Relaxed structures: BiAlTe3

In BiAlTe3, every Bi atom was replaced by Sc, Y or In. Each began in the structure of BiAlTe3, and the atoms and the lattice relaxed within its symmetry.

BiAlTe3 (P21/m), relaxed in r2SCAN (our DFT code):
{"group": "P2_1/m", "cell": {"a": 8.343, "b": 4.183, "c": 10.936, "beta": 91.75}, "sites": [["Al", "2e", 0.4562, 0.75, 0.6172], ["Bi", "2e", 0.2126, 0.75, 0.0651], ["Te", "2e", 0.0028, 0.75, 0.8236], ["Te", "2e", 0.2881, 0.25, 0.5257], ["Te", "2e", 0.4947, 0.25, 0.1522]]}

BiAlTe3 (P21/m), relaxed in SOGGA (VASP):
{"group": "P2_1/m", "cell": {"a": 8.101, "b": 4.114, "c": 10.642, "beta": 92.49}, "sites": [["Al", "2e", 0.4531, 0.25, 0.3801], ["Bi", "2e", 0.2066, 0.25, 0.9346], ["Te", "2e", 0.0273, 0.25, 0.1824], ["Te", "2e", 0.2772, 0.75, 0.4643], ["Te", "2e", 0.4873, 0.75, 0.8533]]}

BiAlTe3 (P21/m), relaxed in LDA (VASP):
{"group": "P2_1/m", "cell": {"a": 8.061, "b": 4.11, "c": 10.58, "beta": 91.13}, "sites": [["Al", "2e", 0.4504, 0.25, 0.381], ["Bi", "2e", 0.2073, 0.25, 0.9327], ["Te", "2e", 0.0233, 0.25, 0.1844], ["Te", "2e", 0.2766, 0.75, 0.4702], ["Te", "2e", 0.4908, 0.75, 0.8535]]}

ScAlTe3 (P21/m), relaxed in PBEsol (our DFT code):
{"group": "P2_1/m", "cell": {"a": 7.498, "b": 4.054, "c": 10.393, "beta": 90.92}, "sites": [["Al", "2e", 0.4498, 0.25, 0.3785], ["Sc", "2e", 0.2096, 0.25, 0.9439], ["Te", "2e", 0.0084, 0.25, 0.1726], ["Te", "2e", 0.2585, 0.75, 0.4685], ["Te", "2e", 0.4833, 0.75, 0.8633]]}

ScAlTe3 (P21/m), relaxed in LDA (VASP):
{"group": "P2_1/m", "cell": {"a": 7.395, "b": 4.021, "c": 10.3, "beta": 90.9}, "sites": [["Al", "2e", 0.4467, 0.25, 0.3788], ["Sc", "2e", 0.2094, 0.25, 0.9435], ["Te", "2e", 0.0094, 0.25, 0.1742], ["Te", "2e", 0.2541, 0.75, 0.4709], ["Te", "2e", 0.4838, 0.75, 0.8636]]}

ScAlTe3 (P21/m), relaxed in HSE06 (VASP):
{"group": "P2_1/m", "cell": {"a": 7.67, "b": 4.105, "c": 10.536, "beta": 90.32}, "sites": [["Al", "2e", 0.4534, 0.25, 0.3778], ["Sc", "2e", 0.2128, 0.25, 0.9448], ["Te", "2e", 0.0014, 0.25, 0.1669], ["Te", "2e", 0.2694, 0.75, 0.467], ["Te", "2e", 0.4842, 0.75, 0.8613]]}

YAlTe3 (P21/m), relaxed in PBEsol (our DFT code):
{"group": "P2_1/m", "cell": {"a": 7.85, "b": 4.171, "c": 10.503, "beta": 91.92}, "sites": [["Al", "2e", 0.4501, 0.25, 0.3799], ["Te", "2e", 0.0166, 0.25, 0.1794], ["Te", "2e", 0.272, 0.75, 0.4644], ["Te", "2e", 0.4849, 0.75, 0.8577], ["Y", "2e", 0.21, 0.25, 0.9395]]}

YAlTe3 (P21/m), relaxed in LDA (VASP):
{"group": "P2_1/m", "cell": {"a": 7.746, "b": 4.137, "c": 10.405, "beta": 91.88}, "sites": [["Al", "2e", 0.4468, 0.25, 0.3804], ["Te", "2e", 0.0179, 0.25, 0.1813], ["Te", "2e", 0.2677, 0.75, 0.467], ["Te", "2e", 0.4858, 0.75, 0.858], ["Y", "2e", 0.2098, 0.25, 0.9389]]}

YAlTe3 (P21/m), relaxed in HSE06 (VASP):
{"group": "P2_1/m", "cell": {"a": 8.005, "b": 4.224, "c": 10.645, "beta": 91.1}, "sites": [["Al", "2e", 0.4533, 0.25, 0.3793], ["Te", "2e", 0.008, 0.25, 0.1746], ["Te", "2e", 0.2818, 0.75, 0.4639], ["Te", "2e", 0.4859, 0.75, 0.8561], ["Y", "2e", 0.2123, 0.25, 0.9413]]}

InAlTe3 (P21/m), relaxed in PBEsol (our DFT code):
{"group": "P2_1/m", "cell": {"a": 8.243, "b": 4.111, "c": 10.37, "beta": 102.3}, "sites": [["Al", "2e", 0.4823, 0.75, 0.624], ["In", "2e", 0.1652, 0.75, 0.1021], ["Te", "2e", 0.0492, 0.75, 0.8233], ["Te", "2e", 0.2873, 0.25, 0.5238], ["Te", "2e", 0.4277, 0.25, 0.1247]]}

InAlTe3 (P21/m), relaxed in SOGGA (VASP):
{"group": "P2_1/m", "cell": {"a": 8.138, "b": 4.09, "c": 10.256, "beta": 102.01}, "sites": [["Al", "2e", 0.4819, 0.75, 0.6239], ["In", "2e", 0.165, 0.75, 0.103], ["Te", "2e", 0.0518, 0.75, 0.8213], ["Te", "2e", 0.2825, 0.25, 0.5239], ["Te", "2e", 0.4293, 0.25, 0.1222]]}

InAlTe3 (P21/m), relaxed in LDA (VASP):
{"group": "P2_1/m", "cell": {"a": 8.041, "b": 4.089, "c": 10.171, "beta": 101.01}, "sites": [["Al", "2e", 0.4787, 0.75, 0.6246], ["In", "2e", 0.164, 0.75, 0.1035], ["Te", "2e", 0.0562, 0.75, 0.8211], ["Te", "2e", 0.281, 0.25, 0.5254], ["Te", "2e", 0.4288, 0.25, 0.1219]]}

InAlTe3 (P21/m), relaxed in HSE06 (VASP):
{"group": "P2_1/m", "cell": {"a": 8.785, "b": 4.133, "c": 10.86, "beta": 105.3}, "sites": [["Al", "2e", 0.4919, 0.75, 0.6225], ["In", "2e", 0.161, 0.75, 0.1015], ["Te", "2e", 0.0394, 0.75, 0.832], ["Te", "2e", 0.3058, 0.25, 0.5238], ["Te", "2e", 0.4117, 0.25, 0.1346]]}

InAlTe3 (P21/m), held on the lattice of BiAlTe3, relaxed in r2SCAN (our DFT code):
{"group": "P2_1/m", "cell": {"a": 8.342, "b": 4.183, "c": 10.934, "beta": 91.73}, "sites": [["Al", "2e", 0.4986, 0.25, 0.3732], ["In", "2e", 0.1375, 0.75, 0.1083], ["Te", "2e", 0.1005, 0.75, 0.8468], ["Te", "2e", 0.3106, 0.25, 0.5682], ["Te", "2e", 0.3901, 0.25, 0.15]]}

InAlTe3 (P21/m), held on the lattice of BiAlTe3, relaxed in PBEsol (our DFT code):
{"group": "P2_1/m", "cell": {"a": 8.166, "b": 4.141, "c": 10.708, "beta": 91.05}, "sites": [["Al", "2e", 0.4991, 0.25, 0.3701], ["In", "2e", 0.1379, 0.25, 0.892], ["Te", "2e", 0.1078, 0.25, 0.1569], ["Te", "2e", 0.3042, 0.75, 0.4259], ["Te", "2e", 0.394, 0.75, 0.856]]}

InAlTe3 (P21/m), held on the lattice of BiAlTe3, relaxed in LDA (VASP):
{"group": "P2_1/m", "cell": {"a": 8.06, "b": 4.11, "c": 10.579, "beta": 91.1}, "sites": [["Al", "2e", 0.4958, 0.25, 0.369], ["In", "2e", 0.1403, 0.25, 0.8924], ["Te", "2e", 0.1071, 0.25, 0.1587], ["Te", "2e", 0.2998, 0.75, 0.428], ["Te", "2e", 0.3984, 0.75, 0.8598]]}

InAlTe3 (P21/m), held on the lattice of BiAlTe3, relaxed in HSE06 (VASP):
{"group": "P2_1/m", "cell": {"a": 8.325, "b": 4.172, "c": 10.938, "beta": 91.69}, "sites": [["Al", "2e", 0.4961, 0.25, 0.3732], ["In", "2e", 0.1362, 0.75, 0.1081], ["Te", "2e", 0.1014, 0.75, 0.8478], ["Te", "2e", 0.3126, 0.25, 0.5701], ["Te", "2e", 0.3869, 0.25, 0.1509]]}
